Relaxed structures: LaCu2Sb2Se2O4

In LaCu2Sb2Se2O4, one Cu atom in 8 was replaced by Li, Co or Au. All runs used one cell of 44 atoms, in which the atoms and the lattice relaxed.

LaCu2Sb2Se2O4 (I4/mmm), relaxed in r2SCAN+rVV10:
{"group": "I4/mmm", "cell": {"a": 3.843, "c": 24.729}, "sites": [["Cu", "4d", 0, 0.5, 0.25], ["La", "2a", 0, 0, 0], ["O", "8g", 0, 0.5, 0.0629], ["Sb", "4e", 0, 0, 0.3964], ["Se", "4e", 0, 0, 0.1891]]}

LaCu2Sb2Se2O4 (I4/mmm), relaxed in rVV10:
{"group": "I4/mmm", "cell": {"a": 3.924, "c": 25.227}, "sites": [["Cu", "4d", 0, 0.5, 0.25], ["La", "2a", 0, 0, 0], ["O", "8g", 0, 0.5, 0.0616], ["Sb", "4e", 0, 0, 0.3979], ["Se", "4e", 0, 0, 0.189]]}

Li substituting for Cu in LaCu2Sb2Se2O4 (I4/mmm), 1 in 8, relaxed in r2SCAN+rVV10:
44
Lattice="-7.6962 0.0001 -0.0004 0.0001 -7.6962 -0.0004 1.9246 1.9246 12.3465" pbc="T T T"
La -0.001 -7.695 0
La -3.85 -3.847 0
La -3.847 -0.002 0.014
O -3.848 -1.926 1.548
O 0 -1.926 1.548
O -3.849 -5.77 1.557
O 0.001 -5.77 1.552
O -5.777 -3.854 1.553
O -1.919 -3.855 1.552
O -5.777 0.006 1.555
O -1.919 0.007 1.555
Sb -5.78 -5.769 2.556
Sb -1.916 -5.769 2.556
Sb -5.785 -1.927 2.563
Sb -1.911 -1.929 2.562
Se -3.848 -3.842 4.672
Se 0 -3.801 4.663
Se -3.848 -0.005 4.672
Se 0 -0.046 4.664
Cu -3.848 -5.772 6.149
Li 0 -5.772 6.173
Cu -5.771 -3.847 6.174
Cu -1.924 -3.847 6.173
Cu -3.848 -1.923 6.173
Cu 0.001 -1.923 6.197
Cu -5.772 0 6.173
Cu -1.924 0 6.172
Se -5.726 -5.772 7.682
Se -1.97 -5.772 7.683
Se -5.766 -1.924 7.673
Se -1.93 -1.924 7.673
Sb -3.843 -3.86 9.783
Sb -0.003 -3.855 9.79
Sb -3.844 0.014 9.783
Sb -0.002 0.008 9.79
O -3.846 -5.771 10.798
O -0.001 -5.772 10.794
O -5.779 -3.852 10.79
O -1.917 -3.852 10.794
O -3.846 -1.924 10.798
O -0.001 -1.923 10.788
O -5.777 0.005 10.791
O -1.918 0.005 10.792
La -5.77 -1.924 12.332

Li substituting for Cu in LaCu2Sb2Se2O4 (I4/mmm), 1 in 8, relaxed in rVV10:
44
Lattice="-7.8548 0 -0.0001 0 -7.8548 -0.0001 1.9639 1.9639 12.5917" pbc="T T T"
La -0.001 -7.854 0
La -3.929 -3.926 0
La -3.927 -0.001 0.013
O 0 -1.965 1.547
O -3.928 -5.889 1.558
O 0 -5.889 1.552
O -5.895 -3.932 1.554
O -1.959 -3.932 1.552
O -3.928 -1.965 1.551
O -5.895 0.005 1.557
O -1.959 0.005 1.557
Sb -5.898 -5.888 2.572
Sb -1.957 -5.888 2.572
Sb -5.903 -1.967 2.578
Sb -1.952 -1.968 2.577
Se -3.927 -3.921 4.762
Se 0 -3.887 4.753
Se -3.927 -0.006 4.762
Se 0 -0.04 4.753
Cu -3.928 -5.891 6.275
Li 0 -5.891 6.296
Cu -5.896 -3.933 6.297
Cu -1.958 -3.933 6.296
Cu -3.928 -1.963 6.296
Cu 0 -1.963 6.317
Cu -5.896 0.006 6.296
Cu -1.958 0.005 6.295
Se -5.851 -5.891 7.838
Se -2.004 -5.891 7.838
Se -5.885 -1.964 7.829
Se -1.97 -1.964 7.829
Sb -3.923 -3.939 10.014
Sb -0.003 -3.934 10.019
Sb -3.924 0.012 10.014
Sb -0.003 0.007 10.019
O -3.925 -5.891 11.045
O -0.002 -5.891 11.039
O -5.896 -3.931 11.035
O -1.959 -3.931 11.039
O -3.925 -1.963 11.04
O -0.002 -1.963 11.033
O -5.896 0.005 11.035
O -1.959 0.005 11.037
La -5.89 -1.964 12.578

Co substituting for Cu in LaCu2Sb2Se2O4 (I4/mmm), 1 in 8, spin-polarized, relaxed in r2SCAN+rVV10:
44
Lattice="-7.7053 0 -0.0004 0 -7.7053 -0.0004 1.9269 1.9269 12.3358" pbc="T T T"
La -3.851 -3.854 0
La 0 -3.851 0.013
La -7.703 -0.002 0
O -3.853 -5.781 1.547
O -5.776 -0.008 1.55
O -1.929 -0.007 1.549
O 0 -5.781 1.551
O -5.776 -3.845 1.552
O -1.929 -3.845 1.553
O -3.852 -1.925 1.55
O 0 -1.925 1.56
Sb -5.772 -5.783 2.555
Sb -1.932 -5.784 2.555
Sb -5.767 -1.925 2.554
Sb -1.937 -1.924 2.553
Se -3.853 -3.848 4.63
Se -3.853 -0.003 4.63
Se 0 -3.879 4.711
Se 0 0.028 4.711
Cu -3.853 -5.778 6.13
Co -0.001 -5.778 6.168
Cu -5.731 -3.802 6.166
Cu -1.975 -3.803 6.168
Cu -3.853 -1.926 6.168
Cu 0 -1.926 6.205
Cu -5.731 -0.048 6.168
Cu -1.976 -0.048 6.169
Se -5.807 -5.778 7.624
Se -1.899 -5.778 7.624
Se -5.776 -1.925 7.705
Se -1.931 -1.925 7.705
Sb -3.854 -3.841 9.782
Sb 0.006 -3.846 9.78
Sb -3.853 -0.012 9.781
Sb 0.005 -0.006 9.78
O -3.853 -5.778 10.775
O 0.003 -5.779 10.784
O -5.771 -3.85 10.786
O -1.933 -3.849 10.783
O -3.853 -1.926 10.785
O 0.003 -1.926 10.788
O -5.771 -0.002 10.785
O -1.934 -0.002 10.783
La -1.927 -5.778 12.322

Co substituting for Cu in LaCu2Sb2Se2O4 (I4/mmm), 1 in 8, spin-polarized, relaxed in rVV10:
44
Lattice="-7.8667 0 -0.0006 0 -7.8667 -0.0006 1.9677 1.9677 12.5512" pbc="T T T"
La -3.932 -3.934 -0.001
La 0 -3.931 0.02
La -7.864 -0.003 -0.001
O -3.933 -5.903 1.542
O -3.934 -1.964 1.547
O -5.896 -0.01 1.548
O -1.97 -0.011 1.547
O -0.001 -5.903 1.553
O -5.896 -3.923 1.553
O -1.97 -3.921 1.555
O 0.001 -1.964 1.566
Sb -5.889 -5.907 2.569
Sb -1.976 -5.908 2.569
Sb -5.883 -1.964 2.568
Sb -1.983 -1.964 2.568
Se -3.934 -3.932 4.702
Se -3.934 0.002 4.702
Se 0 -3.989 4.811
Se -0.001 0.058 4.811
Cu -3.933 -5.898 6.241
Co -0.001 -5.898 6.275
Cu -5.849 -3.881 6.273
Cu -2.018 -3.881 6.275
Cu -3.933 -1.966 6.275
Cu -0.001 -1.967 6.309
Cu -5.849 -0.05 6.275
Cu -2.018 -0.05 6.277
Se -5.957 -5.898 7.739
Se -1.91 -5.899 7.739
Se -5.901 -1.965 7.848
Se -1.967 -1.965 7.848
Sb -3.935 -3.916 9.982
Sb 0.009 -3.923 9.981
Sb -3.935 -0.016 9.982
Sb 0.008 -0.01 9.981
O -3.935 -5.9 10.984
O 0.004 -5.899 10.997
O -5.888 -3.929 11.003
O -1.978 -3.929 10.995
O -3.935 -1.965 11.003
O 0.004 -1.966 11.008
O -5.889 -0.003 11.002
O -1.976 -0.003 10.997
La -1.968 -5.899 12.53

Au substituting for Cu in LaCu2Sb2Se2O4 (I4/mmm), 1 in 8, relaxed in r2SCAN+rVV10:
44
Lattice="-7.7057 0 -0.0003 0 -7.7057 -0.0003 1.9269 1.9269 12.4111" pbc="T T T"
La -0.003 -7.703 0
La -3.852 -3.853 0
La -0.001 -3.856 -0.001
La -3.85 0.001 0.001
O -3.852 -1.926 1.537
O 0 -1.926 1.544
O -3.853 -5.779 1.567
O 0 -5.779 1.558
O -5.779 -3.862 1.552
O -1.927 -3.862 1.551
O -5.779 0.009 1.55
O -1.927 0.009 1.553
Sb -5.778 -5.78 2.558
Sb -1.928 -5.779 2.56
Sb -5.781 -1.926 2.553
Sb -1.926 -1.927 2.554
Se 0 -3.708 4.631
Se 0.001 -0.145 4.632
Se -3.852 -3.845 4.681
Se -3.852 -0.008 4.683
Cu -3.852 -5.779 6.155
Au 0 -5.779 6.205
Cu -5.766 -3.841 6.205
Cu -1.939 -3.84 6.205
Cu -3.852 -1.927 6.205
Cu -5.767 -0.012 6.205
Cu -1.938 -0.012 6.206
Cu 0 -1.927 6.255
Se -5.771 -1.927 7.728
Se -1.934 -1.927 7.729
Se -5.634 -5.779 7.779
Se -2.071 -5.779 7.779
Sb -3.852 -3.853 9.857
Sb 0 -3.85 9.851
Sb -3.853 0.002 9.858
Sb 0.001 -0.001 9.852
O 0 -1.926 10.844
O -3.852 -5.778 10.866
O 0 -5.778 10.853
O -5.788 -3.852 10.857
O -1.917 -3.852 10.859
O -3.852 -1.927 10.873
O -5.788 0 10.86
O -1.917 0 10.859

Au substituting for Cu in LaCu2Sb2Se2O4 (I4/mmm), 1 in 8, relaxed in rVV10:
44
Lattice="-7.8706 0 0.0002 0 -7.8706 0.0002 1.9673 1.9673 12.6628" pbc="T T T"
La -0.003 -7.867 0
La -3.935 -3.936 0
La -0.001 -3.938 0
La -3.932 0.001 0
O -3.935 -1.968 1.538
O 0 -1.968 1.54
O -3.935 -5.903 1.566
O -0.001 -5.903 1.562
O -5.903 -3.947 1.552
O -1.968 -3.946 1.551
O -5.903 0.011 1.551
O -1.968 0.011 1.553
Sb -5.901 -5.903 2.572
Sb -1.97 -5.902 2.573
Sb -5.904 -1.967 2.564
Sb -1.966 -1.968 2.565
Se 0 -3.775 4.727
Se 0 -0.161 4.727
Se -3.935 -3.921 4.773
Se -3.935 -0.015 4.773
Cu -3.935 -5.903 6.264
Au 0 -5.903 6.332
Cu -5.888 -3.921 6.331
Cu -1.982 -3.921 6.332
Cu -3.935 -1.968 6.332
Cu -5.888 -0.015 6.332
Cu -1.982 -0.015 6.332
Cu 0 -1.968 6.399
Se -5.743 -5.903 7.936
Se -2.128 -5.903 7.936
Se -5.888 -1.968 7.89
Se -1.983 -1.968 7.89
Sb -3.936 -3.937 10.098
Sb -0.001 -3.933 10.09
Sb -3.937 0 10.099
Sb 0 -0.003 10.091
O -3.936 -5.903 11.123
O 0 -5.903 11.101
O -5.914 -3.935 11.111
O -1.957 -3.935 11.112
O -3.936 -1.968 11.125
O 0 -1.968 11.098
O -5.915 0 11.113
O -1.957 0 11.111
